Relaxed structures: W4GeSi7

In W4GeSi7, every W atom was replaced by Ti or Ta. Each began in the structure of W4GeSi7, and the atoms and the lattice relaxed within its symmetry.

W4GeSi7 (P4mm), relaxed in rev-vdW-DF2 (VASP):
{"group": "P4mm", "cell": {"a": 4.581, "c": 7.908}, "sites": [["Ge", "1a", 0, 0, 0.1659], ["Si", "1a", 0, 0, 0.832], ["Si", "1b", 0.5, 0.5, 0.1631], ["Si", "1b", 0.5, 0.5, 0.8341], ["Si", "2c", 0, 0.5, 0.3387], ["Si", "2c", 0, 0.5, 0.6657], ["W", "1a", 0, 0, 0.5035], ["W", "1b", 0.5, 0.5, 0.4993], ["W", "2c", 0, 0.5, 0.9966]]}

W4GeSi7 (P4mm), relaxed in r2SCAN+SOC (our DFT code):
{"group": "P4mm", "cell": {"a": 4.563, "c": 7.847}, "sites": [["Ge", "1a", 0, 0, 0.1658], ["Si", "1a", 0, 0, 0.8321], ["Si", "1b", 0.5, 0.5, 0.1632], ["Si", "1b", 0.5, 0.5, 0.8343], ["Si", "2c", 0, 0.5, 0.3383], ["Si", "2c", 0, 0.5, 0.6657], ["W", "1a", 0, 0, 0.503], ["W", "1b", 0.5, 0.5, 0.4994], ["W", "2c", 0, 0.5, 0.9971]]}

W4GeSi7 (P4mm), relaxed in MS-PBEl (VASP):
{"group": "P4mm", "cell": {"a": 4.557, "c": 7.876}, "sites": [["Ge", "1a", 0, 0, 0.1654], ["Si", "1a", 0, 0, 0.832], ["Si", "1b", 0.5, 0.5, 0.164], ["Si", "1b", 0.5, 0.5, 0.834], ["Si", "2c", 0, 0.5, 0.3377], ["Si", "2c", 0, 0.5, 0.6661], ["W", "1a", 0, 0, 0.5032], ["W", "1b", 0.5, 0.5, 0.4993], ["W", "2c", 0, 0.5, 0.9972]]}

W4GeSi7 (P4mm), relaxed in HSE12s+SOC (our DFT code):
{"group": "P4mm", "cell": {"a": 4.546, "c": 7.826}, "sites": [["Ge", "1a", 0, 0, 0.1656], ["Si", "1a", 0, 0, 0.8326], ["Si", "1b", 0.5, 0.5, 0.163], ["Si", "1b", 0.5, 0.5, 0.8346], ["Si", "2c", 0, 0.5, 0.3384], ["Si", "2c", 0, 0.5, 0.6654], ["W", "1a", 0, 0, 0.503], ["W", "1b", 0.5, 0.5, 0.4993], ["W", "2c", 0, 0.5, 0.9971]]}

Ti4GeSi7 (P4mm), unstable to distortion according to a learned potential, relaxed in r2SCAN (our DFT code):
{"group": "P4mm", "cell": {"a": 4.53, "c": 8.372}, "sites": [["Ge", "1a", 0, 0, 0.173], ["Si", "1a", 0, 0, 0.8203], ["Si", "1b", 0.5, 0.5, 0.1746], ["Si", "1b", 0.5, 0.5, 0.8249], ["Si", "2c", 0, 0.5, 0.3341], ["Si", "2c", 0, 0.5, 0.6709], ["Ti", "1a", 0, 0, 0.5024], ["Ti", "1b", 0.5, 0.5, 0.5002], ["Ti", "2c", 0, 0.5, 0.9973]]}

Ti4GeSi7 (P4mm), unstable to distortion according to a learned potential, relaxed in PBEsol (our DFT code):
{"group": "P4mm", "cell": {"a": 4.514, "c": 8.333}, "sites": [["Ge", "1a", 0, 0, 0.1708], ["Si", "1a", 0, 0, 0.8229], ["Si", "1b", 0.5, 0.5, 0.1722], ["Si", "1b", 0.5, 0.5, 0.8273], ["Si", "2c", 0, 0.5, 0.3347], ["Si", "2c", 0, 0.5, 0.67], ["Ti", "1a", 0, 0, 0.5023], ["Ti", "1b", 0.5, 0.5, 0.5001], ["Ti", "2c", 0, 0.5, 0.9974]]}

Ti4GeSi7 (P4mm), unstable to distortion according to a learned potential, relaxed in rev-vdW-DF2 (VASP):
{"group": "P4mm", "cell": {"a": 4.56, "c": 8.385}, "sites": [["Ge", "1a", 0, 0, 0.1704], ["Si", "1a", 0, 0, 0.8224], ["Si", "1b", 0.5, 0.5, 0.172], ["Si", "1b", 0.5, 0.5, 0.8267], ["Si", "2c", 0, 0.5, 0.3367], ["Si", "2c", 0, 0.5, 0.6693], ["Ti", "1a", 0, 0, 0.5027], ["Ti", "1b", 0.5, 0.5, 0.5003], ["Ti", "2c", 0, 0.5, 0.9968]]}

Ti4GeSi7 (P4mm), unstable to distortion according to a learned potential, relaxed in r2SCAN+SOC (our DFT code):
{"group": "P4mm", "cell": {"a": 4.53, "c": 8.373}, "sites": [["Ge", "1a", 0, 0, 0.1728], ["Si", "1a", 0, 0, 0.8203], ["Si", "1b", 0.5, 0.5, 0.1747], ["Si", "1b", 0.5, 0.5, 0.8248], ["Si", "2c", 0, 0.5, 0.3341], ["Si", "2c", 0, 0.5, 0.6709], ["Ti", "1a", 0, 0, 0.5024], ["Ti", "1b", 0.5, 0.5, 0.5002], ["Ti", "2c", 0, 0.5, 0.9974]]}

Ti4GeSi7 (P4mm), unstable to distortion according to a learned potential, relaxed in MS-PBEl (VASP):
{"group": "P4mm", "cell": {"a": 4.538, "c": 8.429}, "sites": [["Ge", "1a", 0, 0, 0.1714], ["Si", "1a", 0, 0, 0.8221], ["Si", "1b", 0.5, 0.5, 0.1741], ["Si", "1b", 0.5, 0.5, 0.8254], ["Si", "2c", 0, 0.5, 0.3333], ["Si", "2c", 0, 0.5, 0.6714], ["Ti", "1a", 0, 0, 0.5025], ["Ti", "1b", 0.5, 0.5, 0.5001], ["Ti", "2c", 0, 0.5, 0.9975]]}

Ti4GeSi7 (P4mm), unstable to distortion according to a learned potential, relaxed in HSE06 (our DFT code):
{"group": "P4mm", "cell": {"a": 4.514, "c": 8.379}, "sites": [["Ge", "1a", 0, 0, 0.1744], ["Si", "1a", 0, 0, 0.819], ["Si", "1b", 0.5, 0.5, 0.1757], ["Si", "1b", 0.5, 0.5, 0.8234], ["Si", "2c", 0, 0.5, 0.3371], ["Si", "2c", 0, 0.5, 0.6682], ["Ti", "1a", 0, 0, 0.5026], ["Ti", "1b", 0.5, 0.5, 0.5001], ["Ti", "2c", 0, 0.5, 0.997]]}

Ti4GeSi7 (P4mm), unstable to distortion according to a learned potential, relaxed in HSE12s+SOC (our DFT code):
{"group": "P4mm", "cell": {"a": 4.501, "c": 8.385}, "sites": [["Ge", "1a", 0, 0, 0.1739], ["Si", "1a", 0, 0, 0.8196], ["Si", "1b", 0.5, 0.5, 0.1755], ["Si", "1b", 0.5, 0.5, 0.8237], ["Si", "2c", 0, 0.5, 0.3347], ["Si", "2c", 0, 0.5, 0.6704], ["Ti", "1a", 0, 0, 0.5026], ["Ti", "1b", 0.5, 0.5, 0.5002], ["Ti", "2c", 0, 0.5, 0.9971]]}

Ta4GeSi7 (P4mm), relaxed in PBEsol (our DFT code):
{"group": "P4mm", "cell": {"a": 4.619, "c": 8.198}, "sites": [["Ge", "1a", 0, 0, 0.1689], ["Si", "1a", 0, 0, 0.8289], ["Si", "1b", 0.5, 0.5, 0.1672], ["Si", "1b", 0.5, 0.5, 0.8312], ["Si", "2c", 0, 0.5, 0.3349], ["Si", "2c", 0, 0.5, 0.6682], ["Ta", "1a", 0, 0, 0.5021], ["Ta", "1b", 0.5, 0.5, 0.4999], ["Ta", "2c", 0, 0.5, 0.9978]]}

Ta4GeSi7 (P4mm), relaxed in rev-vdW-DF2 (VASP):
{"group": "P4mm", "cell": {"a": 4.658, "c": 8.251}, "sites": [["Ge", "1a", 0, 0, 0.1686], ["Si", "1a", 0, 0, 0.8292], ["Si", "1b", 0.5, 0.5, 0.1664], ["Si", "1b", 0.5, 0.5, 0.8314], ["Si", "2c", 0, 0.5, 0.336], ["Si", "2c", 0, 0.5, 0.6677], ["Ta", "1a", 0, 0, 0.5025], ["Ta", "1b", 0.5, 0.5, 0.4999], ["Ta", "2c", 0, 0.5, 0.9972]]}

Ta4GeSi7 (P4mm), relaxed in r2SCAN+SOC (our DFT code):
{"group": "P4mm", "cell": {"a": 4.636, "c": 8.196}, "sites": [["Ge", "1a", 0, 0, 0.169], ["Si", "1a", 0, 0, 0.8286], ["Si", "1b", 0.5, 0.5, 0.1671], ["Si", "1b", 0.5, 0.5, 0.8312], ["Si", "2c", 0, 0.5, 0.3352], ["Si", "2c", 0, 0.5, 0.6681], ["Ta", "1a", 0, 0, 0.5021], ["Ta", "1b", 0.5, 0.5, 0.4999], ["Ta", "2c", 0, 0.5, 0.9977]]}

Ta4GeSi7 (P4mm), relaxed in MS-PBEl (VASP):
{"group": "P4mm", "cell": {"a": 4.631, "c": 8.218}, "sites": [["Ge", "1a", 0, 0, 0.1686], ["Si", "1a", 0, 0, 0.8294], ["Si", "1b", 0.5, 0.5, 0.167], ["Si", "1b", 0.5, 0.5, 0.8312], ["Si", "2c", 0, 0.5, 0.3348], ["Si", "2c", 0, 0.5, 0.6682], ["Ta", "1a", 0, 0, 0.5023], ["Ta", "1b", 0.5, 0.5, 0.4999], ["Ta", "2c", 0, 0.5, 0.9978]]}

Ta4GeSi7 (P4mm), relaxed in HSE06 (our DFT code):
{"group": "P4mm", "cell": {"a": 4.633, "c": 8.204}, "sites": [["Ge", "1a", 0, 0, 0.1691], ["Si", "1a", 0, 0, 0.8289], ["Si", "1b", 0.5, 0.5, 0.1672], ["Si", "1b", 0.5, 0.5, 0.831], ["Si", "2c", 0, 0.5, 0.3349], ["Si", "2c", 0, 0.5, 0.6682], ["Ta", "1a", 0, 0, 0.5021], ["Ta", "1b", 0.5, 0.5, 0.4999], ["Ta", "2c", 0, 0.5, 0.9977]]}

Ta4GeSi7 (P4mm), relaxed in HSE12s+SOC (our DFT code):
{"group": "P4mm", "cell": {"a": 4.627, "c": 8.194}, "sites": [["Ge", "1a", 0, 0, 0.1692], ["Si", "1a", 0, 0, 0.8288], ["Si", "1b", 0.5, 0.5, 0.1674], ["Si", "1b", 0.5, 0.5, 0.8309], ["Si", "2c", 0, 0.5, 0.3348], ["Si", "2c", 0, 0.5, 0.6683], ["Ta", "1a", 0, 0, 0.5021], ["Ta", "1b", 0.5, 0.5, 0.4999], ["Ta", "2c", 0, 0.5, 0.9977]]}

Ti4GeSi7 (P4mm), held on the lattice of W4GeSi7, relaxed in r2SCAN (our DFT code):
{"group": "P4mm", "cell": {"a": 4.563, "c": 7.85}, "sites": [["Ge", "1a", 0, 0, 0.169], ["Si", "1a", 0, 0, 0.8253], ["Si", "1b", 0.5, 0.5, 0.1687], ["Si", "1b", 0.5, 0.5, 0.8311], ["Si", "2c", 0, 0.5, 0.3355], ["Si", "2c", 0, 0.5, 0.6683], ["Ti", "1a", 0, 0, 0.5013], ["Ti", "1b", 0.5, 0.5, 0.4998], ["Ti", "2c", 0, 0.5, 0.9985]]}

Ti4GeSi7 (P4mm), held on the lattice of W4GeSi7, relaxed in PBEsol (our DFT code):
{"group": "P4mm", "cell": {"a": 4.549, "c": 7.86}, "sites": [["Ge", "1a", 0, 0, 0.168], ["Si", "1a", 0, 0, 0.8265], ["Si", "1b", 0.5, 0.5, 0.1681], ["Si", "1b", 0.5, 0.5, 0.8318], ["Si", "2c", 0, 0.5, 0.3359], ["Si", "2c", 0, 0.5, 0.6678], ["Ti", "1a", 0, 0, 0.5015], ["Ti", "1b", 0.5, 0.5, 0.4998], ["Ti", "2c", 0, 0.5, 0.9985]]}

Ti4GeSi7 (P4mm), held on the lattice of W4GeSi7, relaxed in rev-vdW-DF2 (VASP):
{"group": "P4mm", "cell": {"a": 4.581, "c": 7.908}, "sites": [["Ge", "1a", 0, 0, 0.1676], ["Si", "1a", 0, 0, 0.8261], ["Si", "1b", 0.5, 0.5, 0.1675], ["Si", "1b", 0.5, 0.5, 0.8318], ["Si", "2c", 0, 0.5, 0.3372], ["Si", "2c", 0, 0.5, 0.6675], ["Ti", "1a", 0, 0, 0.5017], ["Ti", "1b", 0.5, 0.5, 0.4999], ["Ti", "2c", 0, 0.5, 0.9981]]}

Ti4GeSi7 (P4mm), held on the lattice of W4GeSi7, relaxed in r2SCAN+SOC (our DFT code):
{"group": "P4mm", "cell": {"a": 4.563, "c": 7.847}, "sites": [["Ge", "1a", 0, 0, 0.169], ["Si", "1a", 0, 0, 0.8253], ["Si", "1b", 0.5, 0.5, 0.1687], ["Si", "1b", 0.5, 0.5, 0.8311], ["Si", "2c", 0, 0.5, 0.3355], ["Si", "2c", 0, 0.5, 0.6683], ["Ti", "1a", 0, 0, 0.5013], ["Ti", "1b", 0.5, 0.5, 0.4999], ["Ti", "2c", 0, 0.5, 0.9985]]}

Ti4GeSi7 (P4mm), held on the lattice of W4GeSi7, relaxed in MS-PBEl (VASP):
{"group": "P4mm", "cell": {"a": 4.557, "c": 7.876}, "sites": [["Ge", "1a", 0, 0, 0.169], ["Si", "1a", 0, 0, 0.8261], ["Si", "1b", 0.5, 0.5, 0.1691], ["Si", "1b", 0.5, 0.5, 0.8304], ["Si", "2c", 0, 0.5, 0.3346], ["Si", "2c", 0, 0.5, 0.6688], ["Ti", "1a", 0, 0, 0.5015], ["Ti", "1b", 0.5, 0.5, 0.4998], ["Ti", "2c", 0, 0.5, 0.9986]]}

Ti4GeSi7 (P4mm), held on the lattice of W4GeSi7, relaxed in HSE06 (our DFT code):
{"group": "P4mm", "cell": {"a": 4.554, "c": 7.844}, "sites": [["Ge", "1a", 0, 0, 0.1694], ["Si", "1a", 0, 0, 0.8251], ["Si", "1b", 0.5, 0.5, 0.1682], ["Si", "1b", 0.5, 0.5, 0.8314], ["Si", "2c", 0, 0.5, 0.3359], ["Si", "2c", 0, 0.5, 0.668], ["Ti", "1a", 0, 0, 0.5016], ["Ti", "1b", 0.5, 0.5, 0.4998], ["Ti", "2c", 0, 0.5, 0.9983]]}

Ti4GeSi7 (P4mm), held on the lattice of W4GeSi7, relaxed in HSE12s+SOC (our DFT code):
{"group": "P4mm", "cell": {"a": 4.546, "c": 7.827}, "sites": [["Ge", "1a", 0, 0, 0.17], ["Si", "1a", 0, 0, 0.8247], ["Si", "1b", 0.5, 0.5, 0.1688], ["Si", "1b", 0.5, 0.5, 0.8308], ["Si", "2c", 0, 0.5, 0.3359], ["Si", "2c", 0, 0.5, 0.668], ["Ti", "1a", 0, 0, 0.5016], ["Ti", "1b", 0.5, 0.5, 0.4998], ["Ti", "2c", 0, 0.5, 0.9984]]}
